Relaxed structures: HfTa2C3

The Hf and Ta atoms of HfTa2C3 were arranged in different patterns on the sites that they share. All patterns used one cell of 12 atoms with 6 of these sites, and the atoms and the lattice relaxed.

HfTa2C3 (P21/m), relaxed in PBEsol (VASP):
{"group": "P2_1/m", "cell": {"a": 5.506, "b": 3.175, "c": 7.772, "beta": 90.06}, "sites": [["C", "2e", 0.0873, 0.25, 0.1621], ["C", "2e", 0.2591, 0.75, 0.4977], ["C", "2e", 0.4203, 0.25, 0.8355], ["Hf", "2e", 0.0838, 0.25, 0.6673], ["Ta", "2e", 0.251, 0.75, 0.9974], ["Ta", "2e", 0.4172, 0.25, 0.3296]]}

HfTa2C3 (C2/m), relaxed in r2SCAN (VASP):
{"group": "C2/m", "cell": {"a": 5.539, "b": 3.195, "c": 7.816, "beta": 90.0}, "sites": [["C", "2c", 0, 0, 0.5], ["C", "4i", 0.1667, 0.5, 0.1738], ["Hf", "2a", 0, 0, 0], ["Ta", "4i", 0.1666, 0.5, 0.6616]]}

HfTa2C3 (C2/m), relaxed in PBEsol (VASP):
{"group": "C2/m", "cell": {"a": 5.506, "b": 3.176, "c": 7.777, "beta": 90.03}, "sites": [["C", "2a", 0, 0, 0], ["C", "4i", 0.1667, 0.5, 0.3259], ["Hf", "2c", 0, 0, 0.5], ["Ta", "4i", 0.1667, 0.5, 0.838]]}
